Relaxed structures: Zr3FeAl3Si2

One point defect at a time was put into Zr3FeAl3Si2: Si vacancy; Fe-on-Si antisite; Fe-on-Zr antisite. The perfect cell has 27 atoms. Its lattice was held, and the atoms relaxed.

Zr3FeAl3Si2 (P31m), relaxed in r2SCAN:
{"group": "P31m", "cell": {"a": 6.597, "c": 3.93}, "sites": [["Al", "3c", 0, 0.7642, 0.5002], ["Fe", "1a", 0, 0, 0.0001], ["Si", "2b", "1/3", "2/3", 0.4999], ["Zr", "3c", 0, 0.3973, 0.9998]]}

Zr3FeAl3Si2 (P31m), relaxed in PBEsol:
{"group": "P31m", "cell": {"a": 6.568, "c": 3.895}, "sites": [["Al", "3c", 0, 0.2361, 0.4998], ["Fe", "1a", 0, 0, 0.9998], ["Si", "2b", "1/3", "2/3", 0.5001], ["Zr", "3c", 0, 0.6, 0.0002]]}

A neutral Si vacancy in Zr3FeAl3Si2 (P31m), 27-atom cell, relaxed in r2SCAN:
{"group": "R3", "cell": {"a": 11.426, "c": 11.789}, "sites": [["Al", "9b", 0.0758, 0.8207, 0.5003], ["Al", "9b", 0.0767, 0.5871, 0.5], ["Al", "9b", 0.0788, 0.8284, 0.1661], ["Fe", "9b", 0.0002, 0.6658, 0.6666], ["Si", "3a", 0, 0, 0.4987], ["Si", "3a", 0, 0, 0.8359], ["Si", "9b", 0.0016, 0.3344, 0.1665], ["Zr", "9b", 0.1972, 0.0638, 0.3309], ["Zr", "9b", 0.1986, 0.0656, 0.6677], ["Zr", "9b", 0.1993, 0.4661, 0.6681]]}

A neutral Si vacancy in Zr3FeAl3Si2 (P31m), 27-atom cell, relaxed in PBEsol:
{"group": "R3", "cell": {"a": 11.376, "c": 11.685}, "sites": [["Al", "9b", 0.0759, 0.821, 0.8336], ["Al", "9b", 0.077, 0.5868, 0.8333], ["Al", "9b", 0.0785, 0.8289, 0.4995], ["Fe", "9b", 0.0004, 0.6655, 0.9999], ["Si", "3a", 0, 0, 0.169], ["Si", "3a", 0, 0, 0.8323], ["Si", "9b", 0.0017, 0.3345, 0.4999], ["Zr", "9b", 0.1967, 0.063, 0.6644], ["Zr", "9b", 0.1983, 0.0648, 0.001], ["Zr", "9b", 0.1987, 0.4665, 0.0013]]}

A neutral Fe-on-Si antisite in Zr3FeAl3Si2 (P31m), 27-atom cell, relaxed in r2SCAN:
{"group": "R3", "cell": {"a": 11.426, "c": 11.789}, "sites": [["Al", "9b", 0.0758, 0.8204, 0.5], ["Al", "9b", 0.0767, 0.8283, 0.1657], ["Al", "9b", 0.0777, 0.8231, 0.8343], ["Fe", "3a", 0, 0, 0.1664], ["Fe", "9b", 0.0028, 0.6673, 0.3334], ["Si", "3a", 0, 0, 0.4982], ["Si", "3a", 0, 0, 0.8345], ["Si", "9b", 0.0012, 0.3376, 0.1666], ["Zr", "9b", 0.1931, 0.0627, 0.0074], ["Zr", "9b", 0.1948, 0.0631, 0.3269], ["Zr", "9b", 0.199, 0.0663, 0.666]]}

A neutral Fe-on-Si antisite in Zr3FeAl3Si2 (P31m), 27-atom cell, relaxed in PBEsol:
{"group": "R3", "cell": {"a": 11.376, "c": 11.685}, "sites": [["Al", "9b", 0.0759, 0.8209, 0.8332], ["Al", "9b", 0.0769, 0.8286, 0.4991], ["Al", "9b", 0.078, 0.8237, 0.1677], ["Fe", "3a", 0, 0, 0.5001], ["Fe", "9b", 0.0025, 0.6671, 0.6667], ["Si", "3a", 0, 0, 0.168], ["Si", "3a", 0, 0, 0.8312], ["Si", "9b", 0.0013, 0.3377, 0.4999], ["Zr", "9b", 0.1932, 0.0622, 0.3404], ["Zr", "9b", 0.1949, 0.0624, 0.6604], ["Zr", "9b", 0.1985, 0.0657, 0.9994]]}

A neutral Fe-on-Zr antisite in Zr3FeAl3Si2 (P31m), 27-atom cell, spin-polarized, relaxed in r2SCAN (doubtful):
27
Lattice="3.2984 -5.713 -3.9297 -6.5968 0 -3.9297 3.2984 5.713 -3.9297" pbc="T T T"
Al 0.785 -1.352 -9.837
Al -1.536 0 -9.796
Al 0.785 1.352 -9.837
Zr -1.312 -2.364 -7.854
Zr -1.312 2.364 -7.854
Fe 0.028 0 -7.849
Zr 2.647 0 -7.808
Si -0.001 -3.846 -5.913
Si -3.293 -1.866 -5.876
Si 3.299 -1.918 -5.895
Al 0.782 -1.362 -5.893
Al -1.556 0 -5.898
Al 0.782 1.362 -5.893
Si -3.293 1.866 -5.876
Si 3.299 1.918 -5.895
Si -0.001 3.846 -5.913
Fe -4.16 0 -3.98
Zr 2.682 0 -3.972
Zr 1.97 -3.406 -3.916
Zr -1.326 -2.281 -3.946
Fe 0.04 0 -3.915
Zr -1.326 2.281 -3.946
Zr 1.97 3.406 -3.916
Al -1.559 0 -1.988
Al 0.801 -1.339 -1.944
Al 0.801 1.339 -1.944
Fe 0.004 0 -0.005

A neutral Fe-on-Zr antisite in Zr3FeAl3Si2 (P31m), 27-atom cell, spin-polarized, relaxed in PBEsol:
27
Lattice="3.2839 -5.6878 -3.895 -6.5677 0 -3.895 3.2839 5.6878 -3.895" pbc="T T T"
Al 0.786 -1.347 -9.768
Al 0.786 1.347 -9.768
Al -1.533 0 -9.709
Zr -1.312 -2.325 -7.773
Fe 0.046 0 -7.804
Zr 2.642 0 -7.751
Fe 6.535 0 -7.785
Zr -1.312 2.325 -7.773
Si -0.002 -3.839 -5.889
Si -0.002 3.839 -5.889
Si 3.287 -1.911 -5.843
Si -3.288 -1.844 -5.8
Al 0.779 -1.354 -5.848
Al -1.54 0 -5.834
Al 0.779 1.354 -5.848
Si -3.288 1.844 -5.8
Si 3.287 1.911 -5.843
Zr 1.966 -3.384 -3.888
Zr -1.312 -2.28 -3.919
Fe -4.15 0 -3.891
Fe 0.058 0 -3.882
Zr 2.651 0 -3.94
Zr -1.312 2.28 -3.919
Zr 1.966 3.384 -3.888
Al -1.547 0 -1.989
Al 0.797 -1.326 -1.906
Al 0.797 1.326 -1.906
